Relaxed structures from a DFT study of interstitial Si in C (Fd-3m)

They can include metastable forms and reference structures, such as a clean host or a free molecule. Learned potentials proposed many of the starting structures, and made any amorphous part.

A periodic cell (C128Si, charge +2), relaxed in r2SCAN:
129
Lattice="7.1195 -7.1195 0 7.1195 0 7.1195 0 -7.1195 7.1195" pbc="T T T"
C 1.383 -0.621 1.229
C 4.853 -3.973 1.336
C 3.134 -2.26 1.321
C 6.448 -5.56 1.558
C 7.555 -8.481 2.198
C 3.981 -4.892 2.228
C 2.218 -3.127 2.215
C 5.734 -6.648 2.272
C 6.67 -7.559 3.099
C 4.854 -5.785 3.146
C 3.1 -4.007 3.113
C 1.328 -2.238 3.104
C 4.869 -2.207 3.122
C 3.112 -0.466 3.126
C 8.417 -5.754 3.2
C 6.607 -3.899 3.221
C 7.555 -10.245 3.995
C 5.787 -8.463 3.992
C 9.323 -8.463 4.002
C 3.999 -6.68 3.998
C 7.541 -6.683 4.022
C 2.218 -4.905 3.993
C 5.744 -4.882 4.044
C 3.983 -3.113 4.007
C 6.674 -9.353 4.886
C 4.9 -7.573 4.881
C 8.447 -7.57 4.899
C 3.134 -5.799 4.86
C 6.657 -5.781 4.908
C 10.233 -5.791 4.901
C 1.328 -4.016 4.883
C 4.869 -3.999 4.913
C 8.445 -4.004 4.902
C 3.101 -2.226 4.894
C 6.663 -2.233 4.887
C 4.882 -0.447 4.892
C 2.289 -6.712 5.698
C 7.554 -12.041 5.759
C 5.786 -10.247 5.776
C 9.323 -10.237 5.777
C 4.022 -8.476 5.764
C 7.553 -8.459 5.78
C 11.111 -8.456 5.784
C 5.777 -6.683 5.781
C 9.336 -6.679 5.786
C 3.994 -4.906 5.779
C 7.556 -4.9 5.788
C 5.771 -3.118 5.789
C 1.381 -5.89 6.499
C 3.146 -7.596 6.644
C 8.46 -2.269 6.644
C 6.653 -0.526 6.594
C 6.669 -11.139 6.681
C 4.9 -9.358 6.667
C 8.447 -9.341 6.67
C 6.669 -7.569 6.671
C 10.23 -7.566 6.674
C 4.895 -5.79 6.668
C 8.449 -5.79 6.674
C 12.018 -5.791 6.687
C 3.112 -3.994 6.654
C 6.666 -4.012 6.672
C 10.234 -4.018 6.67
C 4.882 -2.229 6.673
C 0.628 -7.005 7.237
C 9.382 -12.021 7.537
C 2.289 -8.542 7.528
C 4.019 -6.696 7.543
C 5.733 -11.966 7.591
C 3.999 -10.241 7.56
C 7.541 -10.217 7.556
C 11.115 -10.237 7.564
C 5.777 -8.458 7.557
C 9.336 -8.454 7.561
C 12.897 -8.462 7.555
C 7.557 -6.68 7.56
C 11.12 -6.675 7.564
C 5.779 -4.902 7.56
C 9.339 -4.903 7.56
C 7.561 -3.133 7.553
Si 8.047 -12.997 8.361
C 10.233 -9.339 8.449
C 4.895 -7.572 8.449
C 8.449 -7.566 8.449
C 12.018 -7.552 8.448
C 3.167 -5.793 8.446
C 6.67 -5.791 8.449
C 4.894 -4.009 8.447
C 8.449 -4.017 8.447
C 6.665 -2.242 8.438
C 8.418 -11.041 8.485
C 6.657 -9.332 8.458
C 10.226 -5.788 8.452
C 9.381 -13.822 9.338
C 11.133 -12.013 9.346
C 12.899 -10.242 9.335
C 3.993 -8.46 9.334
C 7.556 -8.452 9.339
C 11.127 -8.453 9.336
C 5.779 -6.68 9.337
C 9.338 -6.68 9.336
C 7.558 -4.903 9.336
C 5.743 -10.195 9.358
C 9.346 -10.219 9.356
C 7.412 -11.84 9.52
C 10.233 -11.128 10.231
C 8.445 -9.338 10.236
C 12.016 -9.35 10.223
C 6.666 -7.568 10.227
C 10.234 -7.569 10.222
C 4.894 -5.793 10.23
C 8.449 -5.793 10.223
C 6.67 -4.015 10.224
C 11.116 -13.795 11.123
C 9.346 -12.003 11.14
C 12.899 -12.023 11.116
C 11.127 -10.242 11.117
C 5.77 -8.45 11.122
C 9.347 -8.468 11.103
C 7.561 -6.687 11.107
C 7.547 -10.2 11.159
C 12.015 -11.136 12.009
C 10.238 -9.359 12
C 8.459 -7.595 11.971
C 6.665 -5.802 11.997
C 7.549 -8.51 12.849
C 12.897 -13.804 12.897
C 11.127 -12.023 12.906
C 9.348 -10.256 12.891

A periodic cell (C128Si), relaxed in r2SCAN with forces of up to 0.17 eV/Å left:
129
Lattice="7.1195 -7.1195 0 7.1195 0 7.1195 0 -7.1195 7.1195" pbc="T T T"
C 0.948 -0.988 1.043
C 4.887 -3.991 1.332
C 3.091 -2.237 1.315
C 6.598 -5.676 1.478
C 4.006 -4.884 2.232
C 2.216 -3.122 2.225
C 7.493 -8.607 2.292
C 5.757 -6.65 2.296
C 6.676 -7.571 3.139
C 3.117 -3.993 3.114
C 6.662 -3.937 3.146
C 1.329 -2.254 3.141
C 4.87 -2.196 3.092
C 3.057 -0.404 3.065
C 4.888 -5.762 3.154
C 8.466 -5.691 3.18
C 7.564 -10.247 4.027
C 5.782 -8.455 4.031
C 9.328 -8.433 3.99
C 4.012 -6.656 4.016
C 7.572 -6.656 4.015
C 2.232 -4.882 4
C 5.783 -4.858 4.027
C 4.002 -3.088 4
C 6.694 -2.204 4.843
C 4.87 -0.428 4.843
C 6.677 -9.345 4.912
C 4.893 -7.557 4.909
C 8.456 -7.55 4.897
C 3.145 -5.763 4.883
C 6.674 -5.771 4.901
C 10.238 -5.776 4.9
C 1.342 -3.99 4.896
C 4.904 -3.961 4.906
C 8.458 -3.994 4.894
C 3.122 -2.194 4.888
C 2.272 -6.653 5.742
C 7.58 -11.997 5.779
C 5.788 -10.236 5.799
C 9.353 -10.2 5.777
C 4 -8.451 5.795
C 7.564 -8.441 5.788
C 11.139 -8.426 5.79
C 5.78 -6.663 5.79
C 9.349 -6.666 5.789
C 4.02 -4.86 5.784
C 7.563 -4.89 5.784
C 5.809 -3.07 5.801
C 1.45 -5.701 6.585
C 8.463 -2.293 6.577
C 6.688 -11.121 6.687
C 4.893 -9.341 6.68
C 8.46 -9.323 6.674
C 3.095 -7.562 6.677
C 6.672 -7.553 6.675
C 10.245 -7.552 6.679
C 4.888 -5.773 6.676
C 8.457 -5.78 6.674
C 12.053 -5.813 6.685
C 6.665 -4.016 6.672
C 10.244 -4.018 6.67
C 3.152 -3.939 6.666
C 4.919 -2.186 6.719
C 6.868 -0.762 7.436
C 9.415 -11.919 7.535
C 2.184 -8.566 7.489
C 5.792 -12.005 7.583
C 3.998 -10.236 7.563
C 7.566 -10.211 7.565
C 11.139 -10.203 7.574
C 5.775 -8.44 7.562
C 9.35 -8.439 7.566
C 3.988 -6.656 7.572
C 7.563 -6.667 7.562
C 11.14 -6.684 7.581
C 5.773 -4.895 7.566
C 9.349 -4.899 7.563
C 7.528 -3.166 7.56
C 12.814 -8.536 7.827
Si 8.057 -13.567 8.07
C 6.67 -9.323 8.45
C 8.46 -7.551 8.449
C 4.878 -7.55 8.446
C 6.671 -5.781 8.449
C 8.45 -4.016 8.448
C 8.46 -11.073 8.46
C 10.239 -9.323 8.466
C 10.247 -5.779 8.454
C 3.16 -5.699 8.471
C 4.888 -4.01 8.474
C 11.968 -7.564 8.554
C 6.574 -2.394 8.598
C 5.768 -10.203 9.339
C 9.352 -10.21 9.348
C 3.96 -8.429 9.314
C 7.567 -8.438 9.333
C 5.776 -6.665 9.334
C 9.355 -6.665 9.338
C 7.562 -4.898 9.343
C 9.358 -13.592 9.381
C 11.141 -11.982 9.351
C 7.534 -11.91 9.429
C 12.856 -10.322 9.419
C 11.101 -8.443 9.391
C 10.241 -11.102 10.249
C 8.467 -9.323 10.222
C 10.247 -7.554 10.237
C 6.676 -7.549 10.211
C 4.893 -5.776 10.23
C 8.467 -5.772 10.216
C 12.002 -9.356 10.274
C 6.669 -4.035 10.265
C 11.095 -13.785 11.094
C 12.911 -12.018 11.13
C 7.565 -10.208 11.117
C 11.126 -10.231 11.15
C 5.772 -8.438 11.089
C 9.387 -8.439 11.084
C 7.586 -6.658 11.083
C 9.346 -11.973 11.161
C 8.539 -7.551 11.914
C 12.024 -11.131 12.03
C 10.243 -9.342 12.012
C 6.686 -5.76 11.978
C 7.679 -8.445 12.703
C 12.896 -13.788 12.805
C 11.144 -12.03 12.917
C 9.352 -10.266 12.873
C 6.815 -7.498 13.343

A periodic cell (C128Si, charge -2), relaxed in r2SCAN with forces of up to 0.18 eV/Å left:
129
Lattice="7.1195 -7.1195 0 7.1195 0 7.1195 0 -7.1195 7.1195" pbc="T T T"
C 0.957 -0.948 1.069
C 4.882 -3.974 1.331
C 3.09 -2.232 1.314
C 6.589 -5.631 1.477
C 4.01 -4.883 2.23
C 2.218 -3.117 2.225
C 7.505 -8.58 2.293
C 5.764 -6.657 2.268
C 6.679 -7.567 3.126
C 4.892 -5.77 3.144
C 8.476 -5.73 3.132
C 3.121 -3.991 3.113
C 6.677 -3.949 3.138
C 1.334 -2.241 3.139
C 4.877 -2.192 3.098
C 3.073 -0.389 3.073
C 7.573 -10.235 4.021
C 5.781 -8.45 4.025
C 9.341 -8.429 3.991
C 4.014 -6.655 4.013
C 7.574 -6.659 3.999
C 2.237 -4.877 4.001
C 5.789 -4.867 4.018
C 4.009 -3.089 4.002
C 6.68 -9.336 4.907
C 4.894 -7.556 4.908
C 8.459 -7.548 4.89
C 3.148 -5.765 4.885
C 6.68 -5.776 4.894
C 10.242 -5.778 4.899
C 1.348 -3.969 4.889
C 4.91 -3.973 4.903
C 8.46 -3.999 4.893
C 3.132 -2.188 4.892
C 6.689 -2.215 4.853
C 4.899 -0.421 4.875
C 7.6 -11.963 5.769
C 5.789 -10.224 5.797
C 9.366 -10.194 5.78
C 3.994 -8.444 5.799
C 7.569 -8.438 5.787
C 11.154 -8.432 5.8
C 5.783 -6.662 5.789
C 9.354 -6.668 5.787
C 2.271 -6.637 5.754
C 4.024 -4.862 5.786
C 7.566 -4.894 5.783
C 5.805 -3.089 5.798
C 1.511 -5.611 6.586
C 8.454 -2.286 6.598
C 6.69 -11.101 6.685
C 4.891 -9.334 6.681
C 8.466 -9.32 6.675
C 3.09 -7.555 6.689
C 6.675 -7.552 6.675
C 10.252 -7.554 6.68
C 4.889 -5.776 6.68
C 8.462 -5.783 6.673
C 12.059 -5.8 6.685
C 6.669 -4.022 6.677
C 10.244 -4.014 6.671
C 3.159 -3.94 6.682
C 4.908 -2.229 6.716
C 9.424 -11.913 7.546
C 2.173 -8.566 7.507
C 6.771 -0.808 7.497
C 5.779 -11.975 7.59
C 3.994 -10.226 7.568
C 7.572 -10.206 7.568
C 11.137 -10.217 7.574
C 5.777 -8.437 7.565
C 9.355 -8.439 7.568
C 3.982 -6.655 7.575
C 7.567 -6.667 7.564
C 11.149 -6.69 7.576
C 5.776 -4.9 7.571
C 9.353 -4.9 7.565
C 7.529 -3.168 7.57
Si 7.728 -13.652 7.695
C 12.786 -8.636 7.817
C 4.878 -7.549 8.45
C 8.466 -11.08 8.459
C 6.673 -9.32 8.453
C 10.237 -9.33 8.469
C 8.464 -7.551 8.453
C 11.962 -7.596 8.535
C 6.675 -5.784 8.455
C 10.254 -5.782 8.453
C 3.133 -5.726 8.478
C 4.889 -4.021 8.483
C 8.454 -4.017 8.45
C 6.575 -2.411 8.609
C 11.136 -11.996 9.348
C 5.773 -10.201 9.345
C 3.965 -8.43 9.321
C 7.568 -8.438 9.339
C 5.779 -6.667 9.34
C 9.359 -6.665 9.341
C 7.567 -4.898 9.348
C 9.382 -13.625 9.385
C 7.546 -11.926 9.405
C 12.865 -10.336 9.432
C 9.348 -10.213 9.351
C 11.095 -8.448 9.393
C 10.237 -11.109 10.248
C 8.464 -9.325 10.229
C 10.244 -7.558 10.243
C 6.68 -7.548 10.221
C 4.898 -5.777 10.237
C 8.47 -5.772 10.222
C 12.001 -9.361 10.277
C 6.672 -4.036 10.271
C 11.117 -13.792 11.114
C 9.339 -11.988 11.148
C 12.918 -12.012 11.131
C 7.562 -10.215 11.121
C 5.778 -8.439 11.103
C 9.378 -8.435 11.097
C 7.586 -6.654 11.094
C 11.121 -10.232 11.152
C 8.521 -7.553 11.936
C 12.025 -11.126 12.031
C 10.236 -9.341 12.019
C 6.688 -5.745 11.979
C 7.635 -8.446 12.723
C 12.937 -13.76 12.818
C 11.143 -12.027 12.919
C 9.342 -10.263 12.879
C 6.904 -7.398 13.394

A periodic cell (C128Si, charge -1, net moment 1 μB), relaxed in r2SCAN with forces of up to 0.14 eV/Å left:
129
Lattice="7.1195 -7.1195 0 7.1195 0 7.1195 0 -7.1195 7.1195" pbc="T T T"
C 0.968 -1.01 1.058
C 4.888 -3.988 1.332
C 3.094 -2.244 1.312
C 6.597 -5.648 1.492
C 4.008 -4.886 2.232
C 2.218 -3.126 2.225
C 7.499 -8.61 2.293
C 5.761 -6.651 2.288
C 6.679 -7.571 3.134
C 3.118 -3.996 3.115
C 6.664 -3.933 3.147
C 1.33 -2.257 3.143
C 4.869 -2.192 3.094
C 3.049 -0.396 3.054
C 4.888 -5.767 3.152
C 8.466 -5.69 3.166
C 7.567 -10.248 4.027
C 5.782 -8.454 4.028
C 9.329 -8.431 3.986
C 4.011 -6.656 4.016
C 7.573 -6.655 4.009
C 2.233 -4.884 4.003
C 5.783 -4.86 4.024
C 4.003 -3.088 4
C 6.69 -2.209 4.847
C 6.679 -9.343 4.91
C 4.893 -7.558 4.908
C 8.457 -7.549 4.893
C 3.141 -5.767 4.888
C 6.675 -5.772 4.898
C 10.24 -5.776 4.898
C 1.344 -3.988 4.898
C 4.904 -3.966 4.905
C 8.457 -3.996 4.892
C 3.125 -2.19 4.887
C 4.879 -0.422 4.852
C 7.585 -11.992 5.782
C 5.789 -10.233 5.798
C 9.357 -10.197 5.777
C 3.998 -8.45 5.796
C 7.565 -8.44 5.787
C 11.147 -8.427 5.791
C 2.265 -6.654 5.752
C 5.78 -6.662 5.789
C 9.352 -6.667 5.786
C 4.018 -4.861 5.785
C 7.564 -4.893 5.783
C 5.806 -3.077 5.798
C 1.461 -5.684 6.601
C 8.458 -2.296 6.581
C 6.69 -11.116 6.688
C 4.892 -9.34 6.68
C 8.463 -9.32 6.673
C 3.093 -7.564 6.682
C 6.672 -7.552 6.674
C 10.251 -7.552 6.678
C 4.886 -5.774 6.677
C 8.46 -5.782 6.672
C 12.061 -5.809 6.684
C 6.665 -4.02 6.672
C 10.245 -4.019 6.668
C 3.153 -3.937 6.67
C 4.921 -2.199 6.715
C 9.416 -11.912 7.536
C 2.184 -8.584 7.492
C 6.843 -0.743 7.474
C 5.793 -11.997 7.589
C 4 -10.238 7.564
C 7.568 -10.207 7.565
C 11.141 -10.205 7.571
C 5.775 -8.439 7.562
C 9.353 -8.438 7.565
C 3.983 -6.654 7.573
C 7.565 -6.667 7.562
C 11.148 -6.687 7.577
C 5.773 -4.897 7.566
C 9.352 -4.9 7.563
C 7.527 -3.169 7.561
C 12.82 -8.572 7.819
Si 7.966 -13.62 8.007
C 8.462 -7.551 8.449
C 4.876 -7.549 8.445
C 8.451 -4.018 8.447
C 8.461 -11.07 8.46
C 6.67 -9.321 8.451
C 10.241 -9.323 8.465
C 11.972 -7.577 8.542
C 6.671 -5.783 8.45
C 10.251 -5.782 8.452
C 3.151 -5.696 8.469
C 4.888 -4.013 8.476
C 6.573 -2.401 8.599
C 11.139 -11.984 9.348
C 5.767 -10.199 9.342
C 9.351 -10.207 9.348
C 3.957 -8.429 9.312
C 7.566 -8.437 9.335
C 5.775 -6.666 9.335
C 9.357 -6.665 9.338
C 7.563 -4.899 9.343
C 9.341 -13.579 9.358
C 7.532 -11.901 9.428
C 12.859 -10.328 9.421
C 11.103 -8.444 9.39
C 10.24 -11.101 10.249
C 8.465 -9.322 10.224
C 10.246 -7.556 10.238
C 6.676 -7.548 10.214
C 4.893 -5.775 10.23
C 8.467 -5.774 10.218
C 12.003 -9.358 10.274
C 6.669 -4.036 10.265
C 11.096 -13.786 11.093
C 12.913 -12.014 11.127
C 7.562 -10.208 11.119
C 11.125 -10.23 11.15
C 5.772 -8.437 11.093
C 9.383 -8.438 11.088
C 7.584 -6.657 11.087
C 9.344 -11.976 11.157
C 8.528 -7.557 11.924
C 12.025 -11.129 12.028
C 10.24 -9.342 12.013
C 6.684 -5.753 11.977
C 7.652 -8.45 12.713
C 12.92 -13.773 12.808
C 11.146 -12.03 12.917
C 9.347 -10.267 12.872
C 6.867 -7.44 13.36

A periodic cell (C128Si), relaxed in r2SCAN with forces of up to 0.19 eV/Å left:
129
Lattice="7.1195 -7.1195 0 7.1195 0 7.1195 0 -7.1195 7.1195" pbc="T T T"
C 1.363 -0.565 1.127
C 6.737 -5.812 1.342
C 4.948 -4.023 1.325
C 3.154 -2.276 1.281
C 7.513 -8.466 2.116
C 5.791 -6.667 2.213
C 4.033 -4.89 2.215
C 2.246 -3.098 2.216
C 9.044 -6.868 2.974
C 1.244 -2.186 3.03
C 6.642 -7.531 3.1
C 4.912 -5.777 3.106
C 3.152 -3.994 3.112
C 6.723 -4.024 3.114
C 5.008 -2.297 3.078
C 8.387 -5.699 3.37
Si 3.358 -0.941 3.607
C 8.818 -8.066 3.702
C 7.57 -10.212 3.975
C 5.791 -8.452 3.988
C 4.025 -6.673 3.99
C 2.256 -4.881 3.985
C 5.795 -4.89 4.013
C 4.106 -3.162 4.013
C 7.411 -6.576 4.139
C 6.685 -9.339 4.884
C 4.91 -7.566 4.883
C 8.319 -7.495 4.949
C 3.142 -5.78 4.874
C 1.379 -3.965 4.854
C 4.945 -4.025 4.89
C 8.481 -3.986 4.932
C 3.327 -2.249 4.923
C 6.718 -2.237 4.89
C 10.277 -5.76 4.956
C 6.603 -5.739 4.961
C 5.015 -0.42 4.968
C 9.402 -10.18 5.725
C 7.61 -11.992 5.753
C 5.812 -10.239 5.773
C 4.034 -8.469 5.755
C 7.552 -8.45 5.799
C 11.232 -8.47 5.838
C 2.257 -6.678 5.752
C 5.77 -6.67 5.804
C 9.354 -6.678 5.8
C 4.03 -4.896 5.77
C 7.568 -4.885 5.815
C 5.823 -3.124 5.79
C 8.495 -9.332 6.649
C 3.15 -7.59 6.623
C 1.369 -5.776 6.629
C 3.141 -3.981 6.635
C 8.488 -2.273 6.624
C 6.719 -11.126 6.66
C 4.926 -9.356 6.659
C 6.68 -7.569 6.686
C 10.271 -7.576 6.675
C 4.91 -5.796 6.669
C 8.472 -5.785 6.692
C 12.068 -5.787 6.686
C 6.697 -4.01 6.69
C 10.271 -4.016 6.675
C 4.952 -2.231 6.699
C 6.718 -0.45 6.657
C 7.601 -13.814 7.505
C 9.378 -11.992 7.504
C 4.043 -10.266 7.542
C 7.613 -10.244 7.547
C 2.254 -8.542 7.453
C 4.046 -6.687 7.516
C 5.843 -12.027 7.566
C 11.149 -10.241 7.56
C 5.815 -8.465 7.555
C 9.375 -8.458 7.557
C 12.931 -8.459 7.553
C 7.58 -6.681 7.572
C 11.155 -6.676 7.561
C 5.796 -4.907 7.569
C 9.369 -4.896 7.569
C 7.582 -3.125 7.553
C 3.142 -5.784 8.343
C 6.728 -9.358 8.436
C 10.26 -9.354 8.448
C 4.93 -7.583 8.438
C 8.485 -7.568 8.448
C 12.037 -7.568 8.445
C 10.264 -5.785 8.45
C 6.661 -2.236 8.413
C 8.502 -11.144 8.45
C 6.692 -5.792 8.459
C 4.897 -4.029 8.456
C 8.476 -4.005 8.455
C 2.311 -6.818 8.88
C 4.104 -8.572 9.245
C 11.113 -12.056 9.343
C 5.867 -10.273 9.327
C 9.374 -10.249 9.339
C 12.907 -10.247 9.329
C 7.602 -8.463 9.334
C 11.145 -8.46 9.333
C 5.804 -6.69 9.346
C 9.372 -6.676 9.335
C 7.584 -4.895 9.34
C 7.619 -12.042 9.378
C 10.243 -11.147 10.24
C 8.488 -9.355 10.224
C 12.029 -9.354 10.223
C 6.716 -7.569 10.225
C 10.261 -7.568 10.222
C 4.922 -5.795 10.243
C 8.486 -5.78 10.222
C 6.692 -4.002 10.223
C 12.935 -12.009 11.112
C 7.602 -10.241 11.124
C 11.146 -10.25 11.113
C 5.853 -8.462 11.121
C 9.374 -8.463 11.108
C 7.602 -6.673 11.11
C 9.361 -11.971 11.215
C 11.246 -13.72 11.255
C 12.043 -11.129 12.01
C 10.262 -9.359 11.996
C 8.489 -7.571 11.992
C 6.725 -5.772 12
C 12.986 -13.784 12.924
C 11.162 -12.009 12.932
C 9.371 -10.249 12.895
C 7.602 -8.468 12.882

A periodic cell (C128Si, charge -1, net moment 1 μB), relaxed in r2SCAN with forces of up to 0.13 eV/Å left:
129
Lattice="7.1195 -7.1195 0 7.1195 0 7.1195 0 -7.1195 7.1195" pbc="T T T"
C 6.671 -5.819 1.326
C 4.89 -4.041 1.322
C 3.112 -2.254 1.329
C 1.334 -0.472 1.329
C 7.542 -8.487 2.205
C 5.771 -6.71 2.211
C 3.987 -4.936 2.208
C 2.217 -3.14 2.216
C 6.659 -7.592 3.103
C 4.89 -5.822 3.103
C 8.449 -5.813 3.11
C 3.126 -4.072 3.073
C 6.68 -4.041 3.103
C 4.926 -2.274 3.074
C 1.296 -2.237 3.077
C 3.098 -0.459 3.09
C 9.226 -8.393 3.883
C 4.094 -3.274 3.872
C 7.545 -10.263 4.001
C 5.773 -8.482 3.998
C 3.998 -6.705 3.998
C 7.534 -6.691 4.003
C 2.217 -4.929 4.004
C 5.795 -4.947 3.997
C 5.062 -0.463 4.838
C 6.661 -9.372 4.891
C 4.887 -7.594 4.89
C 8.409 -7.559 4.885
C 3.112 -5.816 4.89
C 6.665 -5.813 4.886
C 10.224 -5.819 4.918
C 1.293 -4.071 4.908
C 4.927 -4.072 4.87
C 8.457 -4.037 4.89
Si 3.117 -2.273 4.875
C 6.716 -2.27 4.875
C 4.502 -1.499 5.643
C 7.541 -12.06 5.776
C 5.772 -10.265 5.78
C 3.998 -8.484 5.78
C 7.546 -8.481 5.783
C 2.223 -6.704 5.781
C 5.774 -6.703 5.78
C 9.242 -6.605 5.827
C 4 -4.931 5.776
C 7.545 -4.912 5.785
C 5.858 -3.196 5.78
C 9.221 -10.384 5.869
C 10.408 -8.258 6.036
C 6.657 -11.16 6.672
C 4.887 -9.374 6.67
C 8.406 -9.38 6.705
C 3.113 -7.594 6.671
C 6.658 -7.59 6.675
C 1.334 -5.816 6.672
C 4.887 -5.814 6.67
C 8.39 -5.754 6.681
C 11.998 -5.822 6.667
C 3.097 -4.054 6.683
C 6.695 -4.051 6.665
C 10.227 -4.031 6.674
C 5.064 -2.308 6.676
C 8.459 -2.254 6.671
C 6.695 -0.47 6.674
C 10.001 -7.364 6.895
C 11.127 -10.239 7.534
C 7.57 -13.823 7.559
C 5.771 -12.053 7.554
C 9.348 -12.054 7.574
C 3.998 -10.264 7.559
C 7.533 -10.262 7.573
C 2.223 -8.483 7.56
C 5.772 -8.483 7.561
C 12.94 -8.492 7.576
C 3.998 -6.702 7.561
C 7.524 -6.685 7.578
C 11.085 -6.653 7.608
C 5.774 -4.918 7.559
C 9.322 -4.902 7.571
C 7.565 -3.142 7.562
C 9.24 -8.435 7.658
C 10.223 -9.345 8.444
C 11.998 -7.598 8.439
C 4.884 -4.023 8.445
C 8.45 -11.153 8.45
C 6.665 -9.378 8.45
C 4.887 -7.593 8.451
C 8.388 -7.582 8.51
C 3.108 -5.812 8.452
C 6.649 -5.803 8.46
C 10.224 -5.787 8.476
C 8.447 -4.021 8.458
C 6.679 -2.246 8.456
C 9.347 -13.809 9.33
C 7.562 -12.046 9.337
C 11.118 -12.041 9.341
C 5.794 -10.266 9.317
C 9.344 -10.26 9.333
C 12.894 -10.258 9.338
C 4.001 -8.488 9.334
C 11.114 -8.478 9.338
C 5.774 -6.704 9.346
C 7.551 -4.916 9.348
C 7.545 -8.479 9.353
C 9.321 -6.693 9.361
C 10.23 -11.154 10.23
C 8.457 -9.374 10.226
C 12.005 -9.37 10.228
C 6.694 -7.599 10.214
C 10.227 -7.59 10.232
C 4.883 -5.817 10.24
C 8.447 -5.806 10.242
C 6.66 -4.03 10.233
C 11.128 -13.847 11.144
C 9.343 -12.05 11.123
C 12.894 -12.044 11.125
C 7.582 -10.273 11.11
C 11.117 -10.264 11.118
C 5.856 -8.482 11.069
C 9.342 -8.483 11.119
C 7.564 -6.702 11.121
C 12.004 -11.155 12.011
C 10.231 -9.374 12.009
C 8.459 -7.592 12.01
C 6.679 -5.808 12.019
C 12.939 -13.805 12.891
C 11.114 -12.044 12.905
C 9.342 -10.264 12.9
C 7.577 -8.486 12.897

A periodic cell (C128Si, charge -2), relaxed in r2SCAN with forces of up to 0.11 eV/Å left:
129
Lattice="7.1195 -7.1195 0 7.1195 0 7.1195 0 -7.1195 7.1195" pbc="T T T"
C 6.654 -5.791 1.357
C 4.87 -4.004 1.36
C 3.145 -2.182 1.399
C 1.324 -0.457 1.359
C 7.579 -8.476 2.248
C 5.763 -6.681 2.244
C 3.967 -4.862 2.25
C 2.433 -2.891 2.48
C 6.663 -7.582 3.126
C 4.866 -5.783 3.126
C 8.438 -5.792 3.13
C 6.654 -4.01 3.131
C 3.19 -3.946 3.228
C 4.899 -2.218 3.157
C 1.378 -2.137 3.223
C 3.11 -0.428 3.154
C 5.768 -8.46 4.026
C 3.986 -6.677 4.026
C 7.545 -6.687 4.016
C 5.758 -4.901 4.016
C 7.544 -10.208 4.065
C 9.337 -8.4 4.089
C 2.236 -4.906 4.072
C 4.049 -3.107 4.098
C 6.663 -9.337 4.941
C 4.875 -7.573 4.911
C 8.445 -7.559 4.928
C 3.109 -5.787 4.942
C 6.647 -5.8 4.887
C 10.22 -5.789 4.908
C 1.321 -4.008 4.931
C 4.891 -4.003 4.931
C 8.435 -4.012 4.894
C 6.66 -2.227 4.909
C 4.884 -0.443 4.924
C 3.118 -2.213 4.952
C 7.547 -12.018 5.816
C 5.759 -10.238 5.817
C 9.331 -10.236 5.818
C 3.981 -8.466 5.805
C 7.542 -8.459 5.812
C 11.113 -8.45 5.827
C 2.208 -6.689 5.821
C 5.759 -6.686 5.794
C 9.318 -6.698 5.777
C 3.987 -4.906 5.813
C 7.528 -4.915 5.753
C 5.749 -3.127 5.78
C 8.437 -5.839 6.604
C 6.61 -4.007 6.609
C 10.23 -4.02 6.645
C 8.427 -2.214 6.648
C 6.654 -11.129 6.704
C 4.866 -9.357 6.705
C 8.438 -9.348 6.701
C 3.092 -7.581 6.705
C 6.654 -7.59 6.682
C 10.217 -7.561 6.699
C 1.318 -5.792 6.704
C 4.859 -5.793 6.683
C 11.992 -5.785 6.7
C 3.1 -4.011 6.702
C 4.884 -2.231 6.699
C 6.662 -0.453 6.7
C 9.32 -4.948 7.386
C 7.495 -3.114 7.396
C 7.525 -6.713 7.549
C 7.548 -13.803 7.592
C 5.76 -12.017 7.591
C 9.326 -12.021 7.59
C 3.969 -10.245 7.6
C 7.544 -10.239 7.59
C 11.107 -10.239 7.589
C 2.202 -8.474 7.599
C 5.757 -8.467 7.588
C 9.325 -8.456 7.588
C 12.897 -8.466 7.593
C 3.98 -6.688 7.588
C 11.096 -6.668 7.59
C 5.736 -4.919 7.552
C 8.308 -4.128 7.958
C 6.544 -5.906 8.389
C 8.437 -11.13 8.476
C 6.654 -9.351 8.478
C 10.219 -9.347 8.475
C 4.87 -7.578 8.493
C 8.432 -7.572 8.473
C 11.996 -7.568 8.472
C 3.099 -5.792 8.478
C 10.175 -5.747 8.466
C 4.876 -4.015 8.473
C 6.691 -2.264 8.462
C 8.726 -3.816 9.177
C 9.329 -13.799 9.367
C 7.545 -12.021 9.363
C 11.107 -12.018 9.363
C 5.764 -10.236 9.369
C 9.326 -10.239 9.363
C 12.871 -10.23 9.377
C 7.545 -8.459 9.363
C 11.107 -8.457 9.367
C 4.012 -8.432 9.371
C 5.738 -6.708 9.353
C 9.331 -6.693 9.381
Si 7.568 -4.89 9.361
C 11.99 -9.336 10.242
C 10.229 -7.575 10.243
C 10.218 -11.129 10.25
C 8.437 -9.349 10.25
C 6.662 -7.574 10.261
C 4.876 -5.785 10.259
C 8.517 -5.92 10.382
C 6.54 -3.926 10.368
C 11.113 -13.787 11.148
C 9.326 -12.02 11.134
C 7.544 -10.239 11.134
C 11.106 -10.237 11.14
C 5.778 -8.452 11.15
C 9.328 -8.461 11.14
C 12.852 -12.001 11.181
C 7.562 -6.72 11.19
C 10.218 -9.349 12.02
C 11.982 -11.136 12.052
C 8.432 -7.589 12.055
C 6.658 -5.79 12.051
C 12.888 -13.795 12.937
C 11.11 -12.008 12.914
C 9.331 -10.233 12.894
C 7.557 -8.453 12.915
